Relaxed structures: CaP

In CaP, every Ca atom was replaced by Mg, Sr or Ba. Each began in the structure of CaP, and the atoms and the lattice relaxed within its symmetry.

MgP (P-62m), relaxed in r2SCAN:
{"group": "P-62m", "cell": {"a": 6.926, "c": 5.38}, "sites": [["Mg", "3f", 0, 0.3208, 0], ["Mg", "3g", 0, 0.6436, 0.5], ["P", "2e", 0, 0, 0.2892], ["P", "4h", "1/3", "2/3", 0.2353]]}

MgP (P-62m), relaxed in PBEsol:
{"group": "P-62m", "cell": {"a": 6.911, "c": 5.357}, "sites": [["Mg", "3f", 0, 0.3233, 0], ["Mg", "3g", 0, 0.6458, 0.5], ["P", "2e", 0, 0, 0.2866], ["P", "4h", "1/3", "2/3", 0.2398]]}

SrP (P-62m), relaxed in r2SCAN:
{"group": "P-62m", "cell": {"a": 8.076, "c": 6.052}, "sites": [["P", "2e", 0, 0, 0.3139], ["P", "4h", "1/3", "2/3", 0.1911], ["Sr", "3f", 0, 0.3051, 0], ["Sr", "3g", 0, 0.6402, 0.5]]}

BaP (P-62m), relaxed in r2SCAN:
{"group": "P-62m", "cell": {"a": 8.514, "c": 6.416}, "sites": [["Ba", "3f", 0, 0.3015, 0], ["Ba", "3g", 0, 0.6385, 0.5], ["P", "2e", 0, 0, 0.3258], ["P", "4h", "1/3", "2/3", 0.1792]]}

BaP (P-62m), relaxed in PBEsol:
{"group": "P-62m", "cell": {"a": 8.384, "c": 6.319}, "sites": [["Ba", "3f", 0, 0.301, 0], ["Ba", "3g", 0, 0.6381, 0.5], ["P", "2e", 0, 0, 0.3241], ["P", "4h", "1/3", "2/3", 0.181]]}

BaP (P-62m), held on the lattice of CaP, relaxed in r2SCAN:
{"group": "P-62m", "cell": {"a": 7.636, "c": 5.724}, "sites": [["Ba", "3f", 0, 0.2941, 0], ["Ba", "3g", 0, 0.6306, 0.5], ["P", "2e", 0, 0, 0.3201], ["P", "4h", "1/3", "2/3", 0.1883]]}

BaP (P-62m), held on the lattice of CaP, relaxed in PBEsol:
{"group": "P-62m", "cell": {"a": 7.573, "c": 5.627}, "sites": [["Ba", "3f", 0, 0.2958, 0], ["Ba", "3g", 0, 0.6322, 0.5], ["P", "2e", 0, 0, 0.317], ["P", "4h", "1/3", "2/3", 0.1916]]}
